Relaxed structures: BaTiF6

In BaTiF6, every Ti atom was replaced by Si or Sn. Each began in the structure of BaTiF6, and the atoms and the lattice relaxed within its symmetry.

BaTiF6 (P2/m), unstable to distortion according to a learned potential, relaxed in PBE (VASP):
{"group": "P2/m", "cell": {"a": 4.595, "b": 3.652, "c": 7.533, "beta": 90.48}, "sites": [["Ba", "1h", 0.5, 0.5, 0.5], ["F", "1a", 0, 0, 0], ["F", "1f", 0, 0.5, 0.5], ["F", "2m", 0.4004, 0, 0.2436], ["F", "2n", 0.33, 0.5, 0.8952], ["Ti", "1d", 0.5, 0, 0]]}

BaSiF6 (P2/m), unstable to distortion according to a learned potential, relaxed in PBE (VASP):
{"group": "P2/m", "cell": {"a": 4.631, "b": 3.556, "c": 7.094, "beta": 98.73}, "sites": [["Ba", "1h", 0.5, 0.5, 0.5], ["F", "1a", 0, 0, 0], ["F", "1f", 0, 0.5, 0.5], ["F", "2m", 0.3589, 0, 0.7715], ["F", "2n", 0.3394, 0.5, 0.0959], ["Si", "1d", 0.5, 0, 0]]}

BaSnF6 (P2/m), unstable to distortion according to a learned potential, relaxed in r2SCAN (VASP):
{"group": "P2/m", "cell": {"a": 4.583, "b": 3.733, "c": 7.558, "beta": 90.01}, "sites": [["Ba", "1h", 0.5, 0.5, 0.5], ["F", "1a", 0, 0, 0], ["F", "1f", 0, 0.5, 0.5], ["F", "2m", 0.3883, 0, 0.7459], ["F", "2n", 0.3361, 0.5, 0.1147], ["Sn", "1d", 0.5, 0, 0]]}

BaSnF6 (P2/m), unstable to distortion according to a learned potential, relaxed in PBE (VASP):
{"group": "P2/m", "cell": {"a": 4.623, "b": 3.809, "c": 7.674, "beta": 91.54}, "sites": [["Ba", "1h", 0.5, 0.5, 0.5], ["F", "1a", 0, 0, 0], ["F", "1f", 0, 0.5, 0.5], ["F", "2m", 0.4024, 0, 0.2551], ["F", "2n", 0.3313, 0.5, 0.8849], ["Sn", "1d", 0.5, 0, 0]]}

BaSiF6 (P2/m), held on the lattice of BaTiF6, relaxed in r2SCAN (VASP):
{"group": "P2/m", "cell": {"a": 4.561, "b": 3.594, "c": 7.403, "beta": 92.13}, "sites": [["Ba", "1h", 0.5, 0.5, 0.5], ["F", "1a", 0, 0, 0], ["F", "1f", 0, 0.5, 0.5], ["F", "2m", 0.3986, 0, 0.7835], ["F", "2n", 0.3281, 0.5, 0.095], ["Si", "1d", 0.5, 0, 0]]}

BaSiF6 (P2/m), held on the lattice of BaTiF6, relaxed in PBE (VASP):
{"group": "P2/m", "cell": {"a": 4.595, "b": 3.652, "c": 7.533, "beta": 90.49}, "sites": [["Ba", "1h", 0.5, 0.5, 0.5], ["F", "1a", 0, 0, 0], ["F", "1f", 0, 0.5, 0.5], ["F", "2m", 0.4141, 0, 0.2163], ["F", "2n", 0.3213, 0.5, 0.9041], ["Si", "1d", 0.5, 0, 0]]}
